Relaxed structures: C24H12B2N4S4

Hydrostatic pressure was applied to C24H12B2N4S4. The atoms and the lattice relaxed at each pressure.

C24H12B2N4S4 (P-1), at 1.5 GPa, relaxed in r2SCAN+D4 (our DFT code):
{"group": "P-1", "cell": {"a": 7.63, "b": 8.062, "c": 9.308, "alpha": 69.1, "beta": 72.74, "gamma": 85.74}, "sites": [["B", "2i", 0.4608, 0.9749, 0.9357], ["C", "2i", 0.0275, 0.3566, 0.6575], ["C", "2i", 0.0533, 0.551, 0.1097], ["C", "2i", 0.0912, 0.9123, 0.7272], ["C", "2i", 0.1046, 0.5989, 0.2211], ["C", "2i", 0.1106, 0.8335, 0.614], ["C", "2i", 0.136, 0.4496, 0.8849], ["C", "2i", 0.1875, 0.5, 0.9905], ["C", "2i", 0.2405, 0.9221, 0.7812], ["C", "2i", 0.2793, 0.7679, 0.5517], ["C", "2i", 0.2882, 0.5991, 0.2237], ["C", "2i", 0.4097, 0.8545, 0.7195], ["C", "2i", 0.4298, 0.7794, 0.6024], ["H", "2i", 0.0058, 0.1761, 0.4267], ["H", "2i", 0.0385, 0.0343, 0.2263], ["H", "2i", 0.2385, 0.4107, 0.7956], ["H", "2i", 0.2948, 0.7077, 0.462], ["H", "2i", 0.3307, 0.5005, 0.9856], ["H", "2i", 0.4391, 0.2697, 0.447], ["N", "2i", 0.1368, 0.3223, 0.5566], ["N", "2i", 0.4383, 0.6024, 0.227], ["S", "2i", 0.2315, 0.0177, 0.9238], ["S", "2i", 0.4134, 0.1317, 0.201]]}

C24H12B2N4S4 (P-1), at 1.5 GPa, relaxed in HSE06+D3(BJ) (our DFT code):
{"group": "P-1", "cell": {"a": 7.604, "b": 8.03, "c": 9.321, "alpha": 69.53, "beta": 72.66, "gamma": 85.8}, "sites": [["B", "2i", 0.4604, 0.9742, 0.936], ["C", "2i", 0.0302, 0.3573, 0.6568], ["C", "2i", 0.0526, 0.5503, 0.1106], ["C", "2i", 0.0915, 0.911, 0.7279], ["C", "2i", 0.1029, 0.598, 0.2214], ["C", "2i", 0.1119, 0.8336, 0.6136], ["C", "2i", 0.1373, 0.4495, 0.8851], ["C", "2i", 0.1878, 0.4989, 0.9912], ["C", "2i", 0.2407, 0.9211, 0.782], ["C", "2i", 0.2813, 0.769, 0.5506], ["C", "2i", 0.2876, 0.5997, 0.2235], ["C", "2i", 0.4104, 0.8545, 0.7198], ["C", "2i", 0.4313, 0.78, 0.602], ["H", "2i", 0.0045, 0.1756, 0.4276], ["H", "2i", 0.0391, 0.0365, 0.2248], ["H", "2i", 0.2407, 0.4101, 0.7962], ["H", "2i", 0.2979, 0.7099, 0.4599], ["H", "2i", 0.3312, 0.4983, 0.9874], ["H", "2i", 0.4369, 0.2686, 0.4478], ["N", "2i", 0.1384, 0.3226, 0.5561], ["N", "2i", 0.4373, 0.6047, 0.2262], ["S", "2i", 0.2309, 0.0161, 0.9253], ["S", "2i", 0.413, 0.1317, 0.2008]]}

C24H12B2N4S4 (P-1), at 2 GPa, relaxed in r2SCAN+D3(BJ) (our DFT code):
{"group": "P-1", "cell": {"a": 7.578, "b": 7.972, "c": 9.236, "alpha": 68.63, "beta": 72.78, "gamma": 85.31}, "sites": [["B", "2i", 0.4608, 0.9752, 0.9351], ["C", "2i", 0.0287, 0.3553, 0.6561], ["C", "2i", 0.0538, 0.5519, 0.1098], ["C", "2i", 0.086, 0.9122, 0.7281], ["C", "2i", 0.1045, 0.8323, 0.6148], ["C", "2i", 0.1051, 0.6005, 0.2217], ["C", "2i", 0.1369, 0.4491, 0.8842], ["C", "2i", 0.189, 0.5005, 0.9899], ["C", "2i", 0.2373, 0.9223, 0.7812], ["C", "2i", 0.2745, 0.7665, 0.551], ["C", "2i", 0.2898, 0.6007, 0.2246], ["C", "2i", 0.4079, 0.8544, 0.718], ["C", "2i", 0.4272, 0.7788, 0.6003], ["H", "2i", 0.0135, 0.178, 0.4248], ["H", "2i", 0.0445, 0.0337, 0.2245], ["H", "2i", 0.24, 0.4099, 0.7943], ["H", "2i", 0.2894, 0.7056, 0.4612], ["H", "2i", 0.3332, 0.5014, 0.9847], ["H", "2i", 0.4408, 0.2702, 0.4505], ["N", "2i", 0.14, 0.3217, 0.5547], ["N", "2i", 0.4406, 0.6044, 0.2284], ["S", "2i", 0.2294, 0.0189, 0.9241], ["S", "2i", 0.413, 0.1321, 0.2029]]}

C24H12B2N4S4 (P-1), at 2 GPa, relaxed in rVV10 (our DFT code):
{"group": "P-1", "cell": {"a": 7.605, "b": 8.032, "c": 9.235, "alpha": 68.49, "beta": 72.33, "gamma": 85.07}, "sites": [["B", "2i", 0.4616, 0.9752, 0.935], ["C", "2i", 0.0282, 0.3527, 0.6553], ["C", "2i", 0.0541, 0.552, 0.1102], ["C", "2i", 0.087, 0.9114, 0.7275], ["C", "2i", 0.1058, 0.6015, 0.2219], ["C", "2i", 0.1064, 0.8316, 0.6134], ["C", "2i", 0.137, 0.4469, 0.884], ["C", "2i", 0.1894, 0.4981, 0.9901], ["C", "2i", 0.2384, 0.9213, 0.7808], ["C", "2i", 0.2777, 0.7656, 0.549], ["C", "2i", 0.2909, 0.6, 0.2251], ["C", "2i", 0.4101, 0.8533, 0.7169], ["C", "2i", 0.4304, 0.7776, 0.5985], ["H", "2i", 0.0117, 0.1786, 0.4263], ["H", "2i", 0.0446, 0.0346, 0.2246], ["H", "2i", 0.241, 0.406, 0.7942], ["H", "2i", 0.2936, 0.7044, 0.4586], ["H", "2i", 0.3342, 0.4968, 0.9849], ["H", "2i", 0.4366, 0.2716, 0.4528], ["N", "2i", 0.139, 0.3173, 0.5527], ["N", "2i", 0.442, 0.6033, 0.2301], ["S", "2i", 0.229, 0.0188, 0.9245], ["S", "2i", 0.41, 0.1326, 0.2039]]}

C24H12B2N4S4 (P-1), at 2 GPa, relaxed in PBEsol+D3(BJ) (VASP):
{"group": "P-1", "cell": {"a": 7.481, "b": 7.863, "c": 9.108, "alpha": 67.25, "beta": 72.78, "gamma": 84.14}, "sites": [["B", "2i", 0.4602, 0.976, 0.9343], ["C", "2i", 0.0321, 0.3512, 0.6542], ["C", "2i", 0.0541, 0.5547, 0.1093], ["C", "2i", 0.0756, 0.9098, 0.7324], ["C", "2i", 0.0937, 0.8283, 0.6189], ["C", "2i", 0.1052, 0.6064, 0.2217], ["C", "2i", 0.1393, 0.4471, 0.8836], ["C", "2i", 0.192, 0.5015, 0.9893], ["C", "2i", 0.2306, 0.9207, 0.7842], ["C", "2i", 0.2676, 0.7631, 0.5522], ["C", "2i", 0.2918, 0.6068, 0.2253], ["C", "2i", 0.4054, 0.8537, 0.7177], ["C", "2i", 0.4244, 0.7774, 0.5989], ["H", "2i", 0.0282, 0.1835, 0.4197], ["H", "2i", 0.0589, 0.0353, 0.2181], ["H", "2i", 0.2459, 0.4049, 0.7932], ["H", "2i", 0.2826, 0.7002, 0.4613], ["H", "2i", 0.3399, 0.5019, 0.9841], ["H", "2i", 0.4391, 0.2709, 0.455], ["N", "2i", 0.1463, 0.3186, 0.5496], ["N", "2i", 0.4454, 0.6118, 0.2304], ["S", "2i", 0.2234, 0.0184, 0.9267], ["S", "2i", 0.4114, 0.1303, 0.2066]]}

C24H12B2N4S4 (P-1), at 2 GPa, relaxed in vdW-DF3-opt1 (Quantum ESPRESSO):
{"group": "P-1", "cell": {"a": 7.539, "b": 7.929, "c": 9.151, "alpha": 67.51, "beta": 72.85, "gamma": 84.69}, "sites": [["B", "2i", 0.4606, 0.9757, 0.9347], ["C", "2i", 0.0296, 0.3517, 0.6555], ["C", "2i", 0.0546, 0.5541, 0.1093], ["C", "2i", 0.0785, 0.9096, 0.7316], ["C", "2i", 0.0959, 0.8286, 0.6184], ["C", "2i", 0.1062, 0.6048, 0.2215], ["C", "2i", 0.1378, 0.4474, 0.884], ["C", "2i", 0.1908, 0.5012, 0.9894], ["C", "2i", 0.2326, 0.9206, 0.7833], ["C", "2i", 0.2681, 0.764, 0.5519], ["C", "2i", 0.2919, 0.6041, 0.2253], ["C", "2i", 0.4054, 0.8541, 0.7174], ["C", "2i", 0.424, 0.7785, 0.5988], ["H", "2i", 0.0255, 0.1833, 0.4202], ["H", "2i", 0.0548, 0.0358, 0.2193], ["H", "2i", 0.243, 0.4059, 0.7933], ["H", "2i", 0.2825, 0.7014, 0.4612], ["H", "2i", 0.3381, 0.5018, 0.9841], ["H", "2i", 0.4409, 0.2696, 0.455], ["N", "2i", 0.1435, 0.3183, 0.5523], ["N", "2i", 0.4446, 0.608, 0.2307], ["S", "2i", 0.2256, 0.0181, 0.9263], ["S", "2i", 0.4119, 0.1306, 0.2056]]}

C24H12B2N4S4 (P-1), at 2 GPa, relaxed in r2SCAN+D4 (our DFT code):
{"group": "P-1", "cell": {"a": 7.586, "b": 7.989, "c": 9.249, "alpha": 68.75, "beta": 72.85, "gamma": 85.33}, "sites": [["B", "2i", 0.4607, 0.9751, 0.9352], ["C", "2i", 0.0287, 0.3557, 0.6563], ["C", "2i", 0.0536, 0.5518, 0.1098], ["C", "2i", 0.0864, 0.9123, 0.7282], ["C", "2i", 0.1048, 0.8325, 0.615], ["C", "2i", 0.1049, 0.6003, 0.2217], ["C", "2i", 0.1368, 0.4493, 0.8844], ["C", "2i", 0.1887, 0.5005, 0.9901], ["C", "2i", 0.2375, 0.9223, 0.7813], ["C", "2i", 0.2745, 0.7668, 0.5514], ["C", "2i", 0.2893, 0.6006, 0.2245], ["C", "2i", 0.4077, 0.8544, 0.7184], ["C", "2i", 0.427, 0.7789, 0.6009], ["H", "2i", 0.013, 0.1776, 0.4247], ["H", "2i", 0.0439, 0.0336, 0.2246], ["H", "2i", 0.2398, 0.4102, 0.7946], ["H", "2i", 0.2894, 0.7059, 0.4617], ["H", "2i", 0.3327, 0.5015, 0.985], ["H", "2i", 0.4413, 0.2702, 0.4497], ["N", "2i", 0.1398, 0.322, 0.5552], ["N", "2i", 0.44, 0.6042, 0.2283], ["S", "2i", 0.2295, 0.0187, 0.9241], ["S", "2i", 0.4134, 0.132, 0.2026]]}

C24H12B2N4S4 (P-1), at 2 GPa, relaxed in HSE06+D3(BJ) (our DFT code):
{"group": "P-1", "cell": {"a": 7.558, "b": 7.965, "c": 9.246, "alpha": 68.98, "beta": 72.88, "gamma": 85.19}, "sites": [["B", "2i", 0.4602, 0.9744, 0.9355], ["C", "2i", 0.0316, 0.3561, 0.6556], ["C", "2i", 0.0528, 0.5513, 0.1107], ["C", "2i", 0.0857, 0.9109, 0.7292], ["C", "2i", 0.103, 0.5997, 0.222], ["C", "2i", 0.1049, 0.8324, 0.615], ["C", "2i", 0.1382, 0.4491, 0.8848], ["C", "2i", 0.189, 0.4996, 0.9909], ["C", "2i", 0.237, 0.9211, 0.7823], ["C", "2i", 0.2754, 0.7677, 0.5507], ["C", "2i", 0.2885, 0.6019, 0.2245], ["C", "2i", 0.4077, 0.8542, 0.7188], ["C", "2i", 0.4275, 0.7794, 0.6007], ["H", "2i", 0.0132, 0.1773, 0.4252], ["H", "2i", 0.0455, 0.0361, 0.2228], ["H", "2i", 0.2421, 0.4092, 0.7956], ["H", "2i", 0.2911, 0.708, 0.4599], ["H", "2i", 0.3332, 0.4997, 0.987], ["H", "2i", 0.44, 0.2694, 0.4502], ["N", "2i", 0.1417, 0.3221, 0.5547], ["N", "2i", 0.4388, 0.6072, 0.2277], ["S", "2i", 0.2285, 0.0168, 0.9257], ["S", "2i", 0.4131, 0.1318, 0.2025]]}

C24H12B2N4S4 (P-1), at 2 GPa, relaxed in LDA (CP2K):
{"group": "P-1", "cell": {"a": 7.469, "b": 7.858, "c": 9.054, "alpha": 67.17, "beta": 72.35, "gamma": 84.24}, "sites": [["B", "2i", 0.4607, 0.9756, 0.9345], ["C", "2i", 0.0303, 0.3508, 0.654], ["C", "2i", 0.0539, 0.5541, 0.1096], ["C", "2i", 0.0797, 0.9087, 0.7314], ["C", "2i", 0.099, 0.8277, 0.6174], ["C", "2i", 0.1054, 0.6051, 0.222], ["C", "2i", 0.1388, 0.4471, 0.883], ["C", "2i", 0.1912, 0.501, 0.9889], ["C", "2i", 0.2334, 0.9196, 0.7837], ["C", "2i", 0.2729, 0.763, 0.5507], ["C", "2i", 0.2915, 0.6033, 0.2251], ["C", "2i", 0.4079, 0.8532, 0.7172], ["C", "2i", 0.4285, 0.7775, 0.5979], ["H", "2i", 0.0223, 0.1845, 0.4216], ["H", "2i", 0.0551, 0.0372, 0.2187], ["H", "2i", 0.2463, 0.4049, 0.7921], ["H", "2i", 0.2891, 0.7006, 0.4589], ["H", "2i", 0.3394, 0.5007, 0.9827], ["H", "2i", 0.4341, 0.2698, 0.4562], ["N", "2i", 0.142, 0.3159, 0.5486], ["N", "2i", 0.4454, 0.6065, 0.2292], ["S", "2i", 0.2244, 0.0176, 0.9267], ["S", "2i", 0.4096, 0.1306, 0.2066]]}
